Relaxed structures: BaPdF4

Biaxial strain was applied to BaPdF4 in the (110) plane. Positive strain is tensile. Indices refer to the conventional cell of the ordered crystal (I4/mcm). The atoms and the rest of the lattice relaxed, so that the only stress is the imposed one.

BaPdF4 (I4/mcm), -0.75% biaxial strain in the (110) plane, relaxed in PBE (VASP):
{"group": "Fmmm", "cell": {"a": 8.817, "b": 8.947, "c": 10.932}, "sites": [["Ba", "8f", 0.25, 0.25, 0.25], ["F", "16m", 0, 0.1596, 0.1279], ["F", "16n", 0.1609, 0, 0.3714], ["Pd", "4a", 0, 0, 0], ["Pd", "4b", 0, 0, 0.5]]}

BaPdF4 (I4/mcm), -1.5% biaxial strain in the (110) plane, relaxed in PBE (VASP):
{"group": "Fmmm", "cell": {"a": 8.75, "b": 9.014, "c": 10.85}, "sites": [["Ba", "8f", 0.25, 0.25, 0.25], ["F", "16m", 0, 0.1592, 0.128], ["F", "16n", 0.162, 0, 0.3707], ["Pd", "4a", 0, 0, 0], ["Pd", "4b", 0, 0, 0.5]]}

BaPdF4 (I4/mcm), -2.25% biaxial strain in the (110) plane, relaxed in PBE (VASP):
{"group": "Fmmm", "cell": {"a": 8.683, "b": 9.082, "c": 10.767}, "sites": [["Ba", "8f", 0.25, 0.25, 0.25], ["F", "16m", 0, 0.1588, 0.128], ["F", "16n", 0.163, 0, 0.3699], ["Pd", "4a", 0, 0, 0], ["Pd", "4b", 0, 0, 0.5]]}

BaPdF4 (I4/mcm), -2.25% biaxial strain in the (110) plane, other dimensions held, relaxed in PBE (VASP):
{"group": "Fmmm", "cell": {"a": 8.683, "b": 8.883, "c": 10.767}, "sites": [["Ba", "8f", 0.25, 0.25, 0.25], ["F", "16m", 0, 0.1612, 0.1281], ["F", "16n", 0.1633, 0, 0.3707], ["Pd", "4a", 0, 0, 0], ["Pd", "4b", 0, 0, 0.5]]}
